Relaxed structures: ScTe2Sb3Se

Films of ScTe2Sb3Se with (11-20) faces were cut to different thicknesses. Each has the bulk's composition, and bare surfaces. Indices refer to the conventional cell of the ordered crystal (R3m). The in-plane lattice was held at the bulk's, and all atoms relaxed.

ScTe2Sb3Se (R3m), relaxed in PBE:
{"group": "R3m", "cell": {"a": 4.248, "c": 39.546}, "sites": [["Sb", "3a", 0, 0, 0.1473], ["Sb", "3a", 0, 0, 0.2861], ["Sb", "3a", 0, 0, 0.7227], ["Sc", "3a", 0, 0, 0.8542], ["Se", "3a", 0, 0, 0.4266], ["Te", "3a", 0, 0, 0.5658], ["Te", "3a", 0, 0, 0.9972]]}

The (11-20) surface of ScTe2Sb3Se (R3m), 4.2 Å film, relaxed in PBE:
14
Lattice="13.4081 -0.0174 0 -1.3365 7.2353 0 0 0 15.0815" pbc="T T F"
Sb 7.124 5.343 5.177
Te 7.937 1.737 5.488
Te 12.881 1.022 5.957
Se 4.822 4.929 6.353
Sb 8.942 5.699 7.409
Sb 0.613 3.138 7.532
Sc 6.636 3.385 7.533
Sb -0.055 6.756 7.549
Sc 5.967 7.003 7.549
Sb 9.61 2.082 7.672
Se 5.49 1.311 8.729
Te 12.213 4.64 9.124
Te 7.269 5.354 9.594
Sb 7.792 1.726 9.905

The (11-20) surface of ScTe2Sb3Se (R3m), 6.2 Å film, relaxed in PBE:
21
Lattice="13.4081 -0.0174 0 -1.3365 7.2353 0 0 0 17.163" pbc="T T F"
Te 8.806 0.562 5.789
Sb 10.166 5.787 6
Te 11.707 3.323 6.31
Sb 1.765 0.678 6.575
Se 1.903 5.8 6.571
Sb 6.299 4.962 6.684
Sc 8.713 3.188 6.806
Sc 7.827 0.192 8.582
Sb 10.708 1.784 8.582
Se 2.763 2.14 8.582
Sb 6.281 2.628 8.582
Sb 0.61 4.572 8.582
Te 8.606 5.465 8.582
Te 12.018 6.765 8.582
Sc 8.713 3.188 10.357
Sb 6.299 4.962 10.479
Sb 1.765 0.678 10.588
Se 1.903 5.8 10.592
Te 11.707 3.323 10.853
Sb 10.166 5.787 11.163
Te 8.806 0.562 11.374

The (11-20) surface of ScTe2Sb3Se (R3m), 8.3 Å film, relaxed in PBE:
28
Lattice="13.4081 -0.0174 0 -1.3365 7.2353 0 0 0 19.2446" pbc="T T F"
Sb -0.015 1.027 5.068
Sb 5.997 4.969 5.426
Te 11.908 3.359 5.61
Se 4.354 2.775 5.674
Te 8.198 1.086 6.306
Se 3.991 6.411 6.334
Sb 10.815 6.727 7.169
Sb 2.831 4.205 7.355
Te 1.337 0.638 7.513
Sb 10.556 1.958 7.708
Sc 6.024 2.757 7.723
Sc 6.062 6.265 8.264
Te 8.156 4.241 8.887
Sb 4.956 0.489 9.403
Sb 4.287 4.107 9.842
Te 8.824 0.624 10.358
Sc 6.73 2.647 10.98
Sb 9.888 5.575 11.536
Sc 5.356 6.374 11.521
Te 0.669 4.256 11.731
Sb 3.499 0.587 11.89
Sb 11.483 3.11 12.075
Se 4.66 2.794 12.91
Te 7.53 4.704 12.939
Se 3.685 6.392 13.571
Te 11.24 6.977 13.635
Sb 6.665 1.352 13.818
Sb -0.683 4.644 14.177

The (11-20) surface of ScTe2Sb3Se (R3m), 10.4 Å film, relaxed in PBE:
35
Lattice="13.4081 -0.0174 0 -1.3365 7.2353 0 0 0 21.3261" pbc="T T F"
Sb 1.57 0.413 5.255
Sb 11.359 5.841 5.268
Te -0.647 3.523 6.02
Se 2.209 6.307 6.215
Te 9.241 0.581 6.296
Sc 7.401 2.47 7.165
Te 13.297 0.083 7.763
Sb 5.11 4.081 7.823
Sb 11.132 2.262 8.08
Sb 1.041 5.084 8.317
Se 2.745 3.049 8.398
Te 8.768 4.46 8.569
Sc 6.75 6.606 8.709
Sb 5.632 1.126 8.941
Te 9.46 0.954 10.663
Sb 1.21 1.111 10.663
Sc 7.055 3.159 10.663
Te 12.498 3.774 10.663
Sb 4.867 5.397 10.663
Sb 11.071 6.338 10.663
Se 1.918 6.567 10.663
Sb 5.632 1.126 12.385
Sc 6.75 6.606 12.617
Te 8.768 4.46 12.757
Se 2.745 3.049 12.928
Sb 1.041 5.084 13.01
Sb 11.132 2.262 13.246
Sb 5.11 4.081 13.504
Te 13.297 0.083 13.563
Sc 7.401 2.47 14.161
Te 9.241 0.581 15.03
Se 2.209 6.307 15.111
Te -0.647 3.523 15.306
Sb 1.57 0.413 16.072
Sb 11.359 5.841 16.058
